Relaxed structures: Ba2Bi2O5

A uniaxial stress strained Ba2Bi2O5 along [010]. Positive strain is tensile. The atoms and the rest of the lattice relaxed, so that the only stress is the imposed one.

Ba2Bi2O5 (P21/c), relaxed in r2SCAN (VASP):
{"group": "P2_1/c", "cell": {"a": 7.415, "b": 7.542, "c": 6.168, "beta": 100.66}, "sites": [["Ba", "4e", 0.3664, 0.0762, 0.2236], ["Bi", "4e", 0.1286, 0.6204, 0.2284], ["O", "2a", 0, 0, 0], ["O", "4e", 0.3086, 0.7299, 0.9613], ["O", "4e", 0.3138, 0.0875, 0.7577]]}

Ba2Bi2O5 (P21/c), relaxed in PBEsol (VASP):
{"group": "P2_1/c", "cell": {"a": 7.362, "b": 7.443, "c": 6.164, "beta": 101.78}, "sites": [["Ba", "4e", 0.3668, 0.0758, 0.2207], ["Bi", "4e", 0.126, 0.6215, 0.2253], ["O", "2a", 0, 0, 0], ["O", "4e", 0.3065, 0.7227, 0.9625], ["O", "4e", 0.3151, 0.0891, 0.7669]]}

Ba2Bi2O5 (P21/c), -0.75% uniaxial strain along [010], relaxed in r2SCAN (VASP):
{"group": "P2_1/c", "cell": {"a": 7.432, "b": 7.485, "c": 6.206, "beta": 100.87}, "sites": [["Ba", "4e", 0.367, 0.075, 0.2229], ["Bi", "4e", 0.1276, 0.62, 0.2297], ["O", "2a", 0, 0, 0], ["O", "4e", 0.3066, 0.7279, 0.9615], ["O", "4e", 0.3138, 0.0884, 0.7624]]}

Ba2Bi2O5 (P21/c), -0.75% uniaxial strain along [010], relaxed in PBEsol (VASP):
{"group": "P2_1/c", "cell": {"a": 7.378, "b": 7.388, "c": 6.201, "beta": 102.02}, "sites": [["Ba", "4e", 0.3674, 0.0746, 0.22], ["Bi", "4e", 0.1249, 0.6212, 0.2266], ["O", "2a", 0, 0, 0], ["O", "4e", 0.3045, 0.7208, 0.963], ["O", "4e", 0.3149, 0.0898, 0.7712]]}

Ba2Bi2O5 (P21/c), +0.75% uniaxial strain along [010], relaxed in r2SCAN (VASP):
{"group": "P2_1/c", "cell": {"a": 7.399, "b": 7.598, "c": 6.131, "beta": 100.39}, "sites": [["Ba", "4e", 0.3659, 0.0774, 0.2245], ["Bi", "4e", 0.1296, 0.6207, 0.2271], ["O", "2a", 0, 0, 0], ["O", "4e", 0.3108, 0.7324, 0.9612], ["O", "4e", 0.3138, 0.0869, 0.7519]]}

Ba2Bi2O5 (P21/c), +0.75% uniaxial strain along [010], relaxed in PBEsol (VASP):
{"group": "P2_1/c", "cell": {"a": 7.346, "b": 7.499, "c": 6.129, "beta": 101.62}, "sites": [["Ba", "4e", 0.3663, 0.0771, 0.2213], ["Bi", "4e", 0.1269, 0.6219, 0.2242], ["O", "2a", 0, 0, 0], ["O", "4e", 0.3083, 0.7242, 0.9621], ["O", "4e", 0.3153, 0.0882, 0.7631]]}

Ba2Bi2O5 (P21/c), +1.5% uniaxial strain along [010], relaxed in r2SCAN (VASP):
{"group": "P2_1/c", "cell": {"a": 7.383, "b": 7.655, "c": 6.092, "beta": 100.12}, "sites": [["Ba", "4e", 0.3655, 0.0786, 0.2255], ["Bi", "4e", 0.1307, 0.6211, 0.2258], ["O", "2a", 0, 0, 0], ["O", "4e", 0.3131, 0.7353, 0.9614], ["O", "4e", 0.3136, 0.0862, 0.7455]]}

Ba2Bi2O5 (P21/c), +1.5% uniaxial strain along [010], relaxed in PBEsol (VASP):
{"group": "P2_1/c", "cell": {"a": 7.329, "b": 7.555, "c": 6.094, "beta": 101.44}, "sites": [["Ba", "4e", 0.3658, 0.0784, 0.2219], ["Bi", "4e", 0.1278, 0.6223, 0.223], ["O", "2a", 0, 0, 0], ["O", "4e", 0.3102, 0.7261, 0.9619], ["O", "4e", 0.3152, 0.0874, 0.7587]]}

Ba2Bi2O5 (P21/c), +1.5% uniaxial strain along [010], other dimensions held, relaxed in r2SCAN (VASP):
{"group": "P2_1/c", "cell": {"a": 7.415, "b": 7.655, "c": 6.168, "beta": 100.64}, "sites": [["Ba", "4e", 0.3656, 0.0784, 0.2244], ["Bi", "4e", 0.1307, 0.6205, 0.2297], ["O", "2a", 0, 0, 0], ["O", "4e", 0.3095, 0.7299, 0.9612], ["O", "4e", 0.3158, 0.0853, 0.7582]]}

Ba2Bi2O5 (P21/c), +1.5% uniaxial strain along [010], other dimensions held, relaxed in PBEsol (VASP):
{"group": "P2_1/c", "cell": {"a": 7.363, "b": 7.555, "c": 6.163, "beta": 101.78}, "sites": [["Ba", "4e", 0.3658, 0.0781, 0.2215], ["Bi", "4e", 0.1282, 0.6215, 0.2266], ["O", "2a", 0, 0, 0], ["O", "4e", 0.3072, 0.7222, 0.962], ["O", "4e", 0.3174, 0.0868, 0.7678]]}
